Relaxed structures: ScZrRuIr

Films of ScZrRuIr with (110) faces were cut to different thicknesses. Each has the bulk's composition, and bare surfaces. The in-plane lattice was held at the bulk's, and all atoms relaxed.

ScZrRuIr (F-43m), relaxed in PBEsol (our DFT code):
{"group": "F-43m", "cell": {"a": 6.426}, "sites": [["Ir", "4d", 0.25, 0.25, 0.75], ["Ru", "4c", 0.25, 0.25, 0.25], ["Sc", "4a", 0, 0, 0], ["Zr", "4b", 0, 0, 0.5]]}

ScZrRuIr (F-43m), relaxed in r2SCAN+SOC (our DFT code):
{"group": "F-43m", "cell": {"a": 6.477}, "sites": [["Ir", "4d", 0.25, 0.25, 0.75], ["Ru", "4c", 0.25, 0.25, 0.25], ["Sc", "4a", 0, 0, 0], ["Zr", "4b", 0, 0, 0.5]]}

ScZrRuIr (F-43m), relaxed in optB88-vdW (CP2K):
{"group": "F-43m", "cell": {"a": 6.491}, "sites": [["Ir", "4d", 0.25, 0.25, 0.75], ["Ru", "4c", 0.25, 0.25, 0.25], ["Sc", "4a", 0, 0, 0], ["Zr", "4b", 0, 0, 0.5]]}

The (110) surface of ScZrRuIr (F-43m), 4.5 Å film, relaxed in r2SCAN (our DFT code):
8
Lattice="6.4763 0 0 0 4.5794 0 0 0 15.2719" pbc="T T F"
Sc 3.225 2.29 6.409
Zr 0.022 2.29 6.555
Ir 1.592 0 6.674
Ru 4.875 0 6.676
Ru 1.637 2.29 8.596
Ir 4.831 2.29 8.598
Zr 3.26 0 8.717
Sc 6.464 0 8.863

The (110) surface of ScZrRuIr (F-43m), 4.5 Å film, relaxed in PBEsol (our DFT code):
8
Lattice="6.426 0 0 0 4.5439 0 0 0 15.2719" pbc="T T F"
Sc 3.202 2.272 6.411
Zr 0.017 2.272 6.556
Ir 1.575 0 6.681
Ru 4.845 0 6.695
Ru 1.632 2.272 8.577
Ir 4.788 2.272 8.591
Zr 3.23 0 8.716
Sc 6.415 0 8.861

The (110) surface of ScZrRuIr (F-43m), 4.5 Å film, relaxed in r2SCAN+SOC (our DFT code):
8
Lattice="6.4766 0 0 0 4.5796 0 0 0 15.2719" pbc="T T F"
Sc 3.224 2.29 6.409
Zr 0.023 2.29 6.549
Ir 1.593 0 6.676
Ru 4.875 0 6.678
Ru 1.637 2.29 8.594
Ir 4.832 2.29 8.596
Zr 3.261 0 8.723
Sc 6.462 0 8.863

The (110) surface of ScZrRuIr (F-43m), 4.5 Å film, relaxed in optB88-vdW (CP2K):
8
Lattice="6.4915 0 0 0 4.5902 0 0 0 15.2719" pbc="T T F"
Sc 3.237 2.295 6.409
Zr 0.016 2.295 6.544
Ir 1.595 0 6.663
Ru 4.89 0 6.669
Ru 1.644 2.295 8.603
Ir 4.84 2.295 8.609
Zr 3.262 0 8.728
Sc 6.483 0 8.863

The (110) surface of ScZrRuIr (F-43m), 6.8 Å film, relaxed in r2SCAN (our DFT code):
12
Lattice="6.4763 0 0 0 4.5794 0 0 0 17.5439" pbc="T T F"
Sc 3.237 2.29 6.379
Zr 0.012 2.29 6.519
Ir 1.604 0 6.629
Ru 4.879 0 6.617
Zr 3.241 0 8.772
Sc 6.468 0 8.772
Ru 1.606 2.29 8.772
Ir 4.841 2.29 8.772
Ir 1.604 0 10.915
Ru 4.879 0 10.926
Zr 0.012 2.29 11.025
Sc 3.237 2.29 11.165

The (110) surface of ScZrRuIr (F-43m), 6.8 Å film, relaxed in PBEsol (our DFT code):
12
Lattice="6.426 0 0 0 4.5439 0 0 0 17.5439" pbc="T T F"
Sc 3.212 2.272 6.392
Zr 0.01 2.272 6.533
Ir 1.592 0 6.639
Ru 4.841 0 6.639
Zr 3.216 0 8.772
Sc 6.419 0 8.772
Ru 1.596 2.272 8.772
Ir 4.802 2.272 8.772
Ir 1.592 0 10.905
Ru 4.841 0 10.905
Zr 0.01 2.272 11.01
Sc 3.212 2.272 11.152

The (110) surface of ScZrRuIr (F-43m), 6.8 Å film, relaxed in r2SCAN+SOC (our DFT code):
12
Lattice="6.4766 0 0 0 4.5796 0 0 0 17.5439" pbc="T T F"
Sc 3.235 2.29 6.379
Zr 0.012 2.29 6.517
Ir 1.604 0 6.628
Ru 4.878 0 6.618
Zr 3.242 0 8.772
Sc 6.469 0 8.772
Ru 1.607 2.29 8.772
Ir 4.844 2.29 8.772
Ir 1.604 0 10.916
Ru 4.878 0 10.926
Zr 0.012 2.29 11.027
Sc 3.235 2.29 11.165

The (110) surface of ScZrRuIr (F-43m), 6.8 Å film, relaxed in optB88-vdW (CP2K):
12
Lattice="6.4915 0 0 0 4.5902 0 0 0 17.5439" pbc="T T F"
Sc 3.247 2.295 6.358
Zr 0.008 2.295 6.506
Ir 1.612 0 6.612
Ru 4.888 0 6.589
Zr 3.249 0 8.772
Sc 6.483 0 8.772
Ru 1.611 2.295 8.772
Ir 4.849 2.295 8.772
Ir 1.612 0 10.932
Ru 4.888 0 10.955
Zr 0.008 2.295 11.037
Sc 3.247 2.295 11.186

The (110) surface of ScZrRuIr (F-43m), 9.1 Å film, relaxed in r2SCAN (our DFT code):
16
Lattice="6.4763 0 0 0 4.5794 0 0 0 19.8158" pbc="T T F"
Sc 3.227 2.29 6.366
Zr 0.017 2.29 6.501
Ir 1.598 0 6.638
Ru 4.878 0 6.636
Zr 3.241 0 8.718
Ru 1.611 2.29 8.75
Ir 4.857 2.29 8.74
Sc 6.475 0 8.778
Sc 3.237 2.29 11.037
Ir 1.619 0 11.076
Ru 4.849 0 11.066
Zr 0.003 2.29 11.098
Ru 1.64 2.29 13.18
Ir 4.836 2.29 13.178
Zr 3.255 0 13.315
Sc 6.465 0 13.45

The (110) surface of ScZrRuIr (F-43m), 9.1 Å film, relaxed in PBEsol (our DFT code):
16
Lattice="6.426 0 0 0 4.5439 0 0 0 19.8158" pbc="T T F"
Sc 3.205 2.272 6.389
Zr 0.014 2.272 6.52
Ir 1.585 0 6.655
Ru 4.842 0 6.667
Zr 3.215 0 8.73
Ir 4.82 2.272 8.745
Sc 6.425 0 8.787
Ru 1.598 2.272 8.755
Sc 3.212 2.272 11.029
Ir 1.607 0 11.071
Ru 4.811 0 11.061
Zr 0.002 2.272 11.086
Ru 1.629 2.272 13.149
Ir 4.798 2.272 13.161
Zr 3.227 0 13.295
Sc 6.418 0 13.427

The (110) surface of ScZrRuIr (F-43m), 9.1 Å film, relaxed in r2SCAN+SOC (our DFT code):
16
Lattice="6.4766 0 0 0 4.5796 0 0 0 19.8158" pbc="T T F"
Sc 3.227 2.29 6.368
Zr 0.017 2.29 6.498
Ir 1.598 0 6.637
Ru 4.878 0 6.637
Zr 3.241 0 8.721
Ru 1.611 2.29 8.749
Ir 4.858 2.29 8.739
Sc 6.475 0 8.778
Sc 3.236 2.29 11.038
Ir 1.62 0 11.077
Ru 4.85 0 11.067
Zr 0.003 2.29 11.095
Ru 1.64 2.29 13.179
Ir 4.837 2.29 13.179
Zr 3.255 0 13.318
Sc 6.465 0 13.448

The (110) surface of ScZrRuIr (F-43m), 9.1 Å film, relaxed in optB88-vdW (CP2K):
16
Lattice="6.4915 0 0 0 4.5902 0 0 0 19.8158" pbc="T T F"
Sc 3.238 2.295 6.343
Zr 0.011 2.295 6.472
Ir 1.605 0 6.609
Ru 4.887 0 6.609
Zr 3.249 0 8.713
Ru 1.616 2.295 8.716
Ir 4.869 2.295 8.731
Sc 0 0 8.765
Ir 1.623 0 11.085
Ru 4.861 0 11.1
Zr 0.003 2.295 11.103
Sc 3.246 2.295 11.051
Ru 1.641 2.295 13.207
Ir 4.851 2.295 13.206
Zr 3.257 0 13.344
Sc 6.484 0 13.473

The (110) surface of ScZrRuIr (F-43m), 11.4 Å film, relaxed in r2SCAN (our DFT code):
20
Lattice="6.4763 0 0 0 4.5794 0 0 0 22.0878" pbc="T T F"
Sc 3.229 2.29 6.34
Zr 0.013 2.29 6.474
Ir 1.6 0 6.638
Ru 4.875 0 6.641
Zr 3.241 0 8.71
Ir 4.857 2.29 8.75
Sc 6.475 0 8.76
Ru 1.611 2.29 8.757
Ir 1.625 0 11.044
Ru 4.855 0 11.044
Zr 0.004 2.29 11.044
Sc 3.238 2.29 11.044
Sc 6.475 0 13.328
Ru 1.611 2.29 13.331
Ir 4.857 2.29 13.338
Zr 3.241 0 13.378
Ir 1.6 0 15.45
Ru 4.875 0 15.447
Zr 0.013 2.29 15.614
Sc 3.229 2.29 15.747

The (110) surface of ScZrRuIr (F-43m), 11.4 Å film, relaxed in PBEsol (our DFT code):
20
Lattice="6.426 0 0 0 4.5439 0 0 0 22.0878" pbc="T T F"
Sc 3.205 2.272 6.372
Zr 0.011 2.272 6.504
Ir 1.586 0 6.664
Ru 4.84 0 6.679
Zr 3.216 0 8.73
Sc 6.425 0 8.779
Ru 1.598 2.272 8.771
Ir 4.818 2.272 8.763
Ir 1.614 0 11.044
Ru 4.818 0 11.044
Zr 0.003 2.272 11.044
Sc 3.213 2.272 11.044
Sc 6.425 0 13.309
Ru 1.598 2.272 13.316
Ir 4.818 2.272 13.325
Zr 3.216 0 13.358
Ir 1.586 0 15.424
Ru 4.84 0 15.408
Zr 0.011 2.272 15.584
Sc 3.205 2.272 15.716

The (110) surface of ScZrRuIr (F-43m), 11.4 Å film, relaxed in r2SCAN+SOC (our DFT code):
20
Lattice="6.4766 0 0 0 4.5796 0 0 0 22.0878" pbc="T T F"
Sc 3.229 2.29 6.342
Zr 0.014 2.29 6.473
Ir 1.6 0 6.636
Ru 4.875 0 6.641
Zr 3.242 0 8.713
Ir 4.857 2.29 8.749
Sc 6.475 0 8.761
Ru 1.612 2.29 8.757
Ir 1.625 0 11.044
Ru 4.855 0 11.044
Zr 0.003 2.29 11.044
Sc 3.237 2.29 11.044
Sc 6.475 0 13.327
Ru 1.612 2.29 13.331
Ir 4.857 2.29 13.339
Zr 3.242 0 13.375
Ru 4.875 0 15.447
Ir 1.6 0 15.452
Zr 0.014 2.29 15.615
Sc 3.229 2.29 15.745
